Relaxed structures: Ti4CoGe3

Films of Ti4CoGe3 with (101) faces were cut to different thicknesses. Each has the bulk's composition, and bare surfaces. Indices refer to the conventional cell of the ordered crystal (I4/mcm). The in-plane lattice was held at the bulk's, and all atoms relaxed.

Ti4CoGe3 (I4/mcm), relaxed in PBEsol:
{"group": "I4/mcm", "cell": {"a": 9.695, "c": 4.949}, "sites": [["Co", "4b", 0, 0.5, 0.25], ["Ge", "4a", 0, 0, 0.25], ["Ge", "8h", 0.1507, 0.3493, 0.5], ["Ti", "16k", 0.083, 0.2222, 0]]}

The (101) surface of Ti4CoGe3 (I4/mcm), 4.4 Å film, relaxed in r2SCAN:
16
Lattice="7.3399 0.0004 0 -0.8467 7.2909 0 0 0 16.6779" pbc="T T F"
Ge 6.888 0.054 6.815
Ge 3.196 1.49 6.916
Ge 0.474 3.915 7.091
Ti 5.314 4.923 7.114
Ti 1.061 6.411 7.209
Ti 5.648 2.286 7.311
Co 3.155 3.716 7.698
Ti 0.983 1.7 8.319
Ti 3.816 7.1 8.359
Co 1.644 5.084 8.98
Ti 6.491 6.515 9.367
Ti 3.738 2.389 9.469
Ti 6.824 3.878 9.564
Ge 4.325 4.885 9.587
Ge 2.45 0.019 9.762
Ge 6.097 1.456 9.863

The (101) surface of Ti4CoGe3 (I4/mcm), 4.4 Å film, relaxed in PBEsol:
16
Lattice="7.2883 0.0005 0 -0.8407 7.2397 0 0 0 16.6779" pbc="T T F"
Ge 6.868 0.078 6.816
Ge 3.163 1.483 6.913
Ge 0.516 3.875 7.11
Ti 5.313 4.903 7.124
Ti 1.084 6.361 7.227
Ti 5.622 2.303 7.345
Co 3.123 3.698 7.675
Ti 3.791 7.058 8.313
Ti 0.974 1.681 8.365
Co 1.642 5.041 9.003
Ti 6.432 6.436 9.333
Ti 3.682 2.377 9.451
Ti 6.741 3.836 9.554
Ge 4.249 4.864 9.568
Ge 2.443 0.015 9.765
Ge 6.026 1.421 9.862

The (101) surface of Ti4CoGe3 (I4/mcm), 6.6 Å film, relaxed in r2SCAN:
24
Lattice="7.3399 0.0004 0 -0.8467 7.2909 0 0 0 18.8826" pbc="T T F"
Ti 5.196 5.142 6.722
Ge 6.914 0.369 6.928
Ge 3.195 1.682 6.927
Ti 1.092 6.625 7.094
Ti 5.561 2.626 7.444
Co 3.233 3.973 7.386
Ge 0.328 4.224 7.687
Ti 3.708 6.945 7.972
Ti 1.101 1.916 8.513
Ge 4.401 4.696 9.232
Ti 6.563 6.213 9.21
Ge 6.088 1.152 9.441
Co 1.962 4.762 9.441
Ti 3.72 2.208 9.672
Ge 1.615 7.176 9.651
Ti 6.575 3.578 10.369
Ti 3.93 6.748 10.91
Ge 1.617 3.077 11.196
Ti 0.272 0.799 11.439
Co 1.032 5.933 11.496
Ti 3.914 4.112 11.789
Ge 5.214 1.883 11.955
Ge 6.101 5.632 11.955
Ti 2.813 0.727 12.161

The (101) surface of Ti4CoGe3 (I4/mcm), 6.6 Å film, relaxed in PBEsol:
24
Lattice="7.2883 0.0005 0 -0.8407 7.2397 0 0 0 18.8826" pbc="T T F"
Ti 5.15 5.122 6.745
Ge 3.167 1.677 6.941
Ge 6.866 0.391 6.95
Ti 1.1 6.574 7.122
Co 3.135 3.948 7.408
Ti 5.504 2.651 7.489
Ge 0.361 4.184 7.656
Ti 3.678 6.893 7.98
Ti 1.092 1.908 8.541
Ge 4.369 4.657 9.224
Ti 6.524 6.158 9.192
Ge 6.04 1.14 9.441
Co 1.939 4.718 9.441
Ti 3.681 2.199 9.69
Ge 1.598 7.124 9.659
Ti 6.534 3.553 10.341
Ti 3.9 6.696 10.903
Ge 1.591 3.089 11.227
Ti 0.315 0.781 11.394
Co 1.036 5.817 11.475
Ti 3.88 4.099 11.761
Ge 5.202 1.873 11.932
Ge 6.066 5.587 11.942
Ti 2.811 0.714 12.138

The (101) surface of Ti4CoGe3 (I4/mcm), 8.8 Å film, relaxed in r2SCAN:
32
Lattice="7.3399 0.0004 0 -0.8467 7.2909 0 0 0 21.0874" pbc="T T F"
Ti 5.178 4.984 6.831
Ge 6.884 0.188 6.861
Ge 3.175 1.58 6.914
Ti 1.075 6.525 7.154
Ti 5.58 2.431 7.317
Co 3.138 3.85 7.426
Ge 0.322 4.109 7.569
Ti 3.637 6.876 8.049
Ti 1.054 1.75 8.432
Ti 6.539 6.183 9.233
Ge 4.305 4.675 9.275
Co 1.857 4.801 9.339
Ge 6.049 1.094 9.427
Ti 3.595 2.166 9.604
Ge 1.535 7.117 9.893
Ti 6.589 3.567 10.062
Ti 3.856 6.742 11.026
Ge 1.57 3.191 11.195
Ti 0.356 0.852 11.483
Ge 5.243 1.924 11.66
Co 1.248 5.507 11.749
Ge 6.14 5.635 11.813
Ti 3.906 4.126 11.855
Ti 2.898 1.268 12.656
Ti 6.808 3.433 13.038
Ge 2.783 6.2 13.518
Co -0.033 6.459 13.661
Ti 5.711 0.588 13.771
Ti 2.03 3.784 13.933
Ge 0.777 1.437 14.173
Ge 4.408 2.83 14.227
Ti 5.267 5.325 14.257

The (101) surface of Ti4CoGe3 (I4/mcm), 8.8 Å film, relaxed in PBEsol:
32
Lattice="7.2883 0.0005 0 -0.8407 7.2397 0 0 0 21.0874" pbc="T T F"
Ti 5.155 4.992 6.845
Ge 6.834 0.235 6.908
Ge 3.133 1.582 6.927
Ti 1.075 6.478 7.216
Ti 5.502 2.476 7.383
Co 3.081 3.842 7.438
Ge 0.334 4.072 7.561
Ti 3.606 6.836 8.062
Ti 1.05 1.76 8.478
Ti 6.494 6.141 9.238
Ge 4.277 4.639 9.271
Co 1.831 4.777 9.345
Ge 6.006 1.082 9.43
Ti 3.578 2.154 9.616
Ge 1.52 7.078 9.909
Ti 6.543 3.542 10.065
Ti 3.829 6.695 11.022
Ge 1.563 3.158 11.178
Ti 0.346 0.843 11.472
Ge 5.206 1.915 11.658
Co 1.252 5.459 11.742
Ti 3.878 4.096 11.85
Ge 6.095 5.598 11.816
Ti 2.874 1.236 12.609
Ti 6.765 3.401 13.026
Ge 2.749 6.164 13.526
Co 0.002 6.395 13.65
Ti 5.71 0.521 13.704
Ti 2.008 3.759 13.871
Ge 0.791 1.414 14.16
Ge 4.378 2.762 14.179
Ti 5.216 5.245 14.243

The (101) surface of Ti4CoGe3 (I4/mcm), 11.0 Å film, relaxed in r2SCAN:
40
Lattice="7.3399 0.0004 0 -0.8467 7.2909 0 0 0 23.2921" pbc="T T F"
Ti 5.2 5.089 6.77
Ge 6.909 0.298 6.888
Ge 3.185 1.646 6.889
Ti 1.088 6.601 7.149
Ti 5.563 2.551 7.338
Co 3.201 3.932 7.378
Ge 0.309 4.188 7.587
Ti 3.662 6.938 8.023
Ti 1.098 1.852 8.451
Ge 4.351 4.707 9.235
Ti 6.57 6.22 9.25
Co 1.892 4.84 9.313
Ge 6.105 1.154 9.382
Ti 3.658 2.185 9.598
Ge 1.558 7.156 9.863
Ti 6.615 3.655 10.132
Ti 3.928 6.787 10.923
Ge 1.6 3.23 11.17
Ti 0.338 0.864 11.445
Ge 5.286 1.958 11.646
Co 1.14 5.544 11.646
Ti 3.923 4.208 11.847
Ge 6.128 5.734 12.123
Ti 2.899 1.166 12.369
Ti 6.818 3.474 13.16
Ge 2.693 6.145 13.429
Ti 5.7 0.367 13.694
Ge 4.393 2.679 13.91
Ti 2.032 3.724 14.042
Co 0.354 6.209 13.979
Ge 0.784 1.346 14.057
Ti 4.817 5.077 14.841
Ti 3.081 0.919 15.269
Ge -0.111 4.562 15.705
Co 0.147 0.115 15.914
Ti 5.843 2.301 15.955
Ti 2.196 5.614 16.144
Ge 3.45 3.379 16.405
Ge 4.372 7.126 16.403
Ti 1.066 2.233 16.522

The (101) surface of Ti4CoGe3 (I4/mcm), 11.0 Å film, relaxed in PBEsol:
40
Lattice="7.2883 0.0005 0 -0.8407 7.2397 0 0 0 23.2921" pbc="T T F"
Ti 5.175 5.082 6.805
Ge 6.858 0.33 6.928
Ge 3.146 1.644 6.908
Ti 1.09 6.552 7.209
Ti 5.491 2.587 7.409
Co 3.116 3.909 7.412
Ge 0.336 4.146 7.579
Ti 3.632 6.891 8.044
Ti 1.089 1.852 8.497
Ge 4.315 4.669 9.241
Co 1.859 4.808 9.338
Ti 6.524 6.175 9.256
Ge 6.058 1.143 9.394
Ti 3.624 2.178 9.62
Ge 1.543 7.115 9.881
Ti 6.568 3.629 10.139
Ti 3.895 6.735 10.926
Ge 1.583 3.198 11.183
Ti 0.33 0.85 11.446
Ge 5.248 1.944 11.646
Co 1.133 5.506 11.646
Ti 3.889 4.171 11.846
Ge 6.076 5.687 12.109
Ti 2.876 1.152 12.366
Ti 6.77 3.449 13.153
Ge 2.684 6.099 13.412
Ti 5.668 0.357 13.672
Ge 4.359 2.655 13.898
Ti 2.016 3.699 14.036
Co 0.356 6.146 13.954
Ge 0.775 1.33 14.051
Ti 4.797 5.041 14.795
Ti 3.061 0.909 15.249
Ge -0.126 4.557 15.713
Co 0.158 0.051 15.88
Ti 5.86 2.258 15.883
Ti 2.177 5.584 16.083
Ge 3.46 3.356 16.364
Ge 4.353 7.06 16.385
Ti 1.086 2.233 16.487
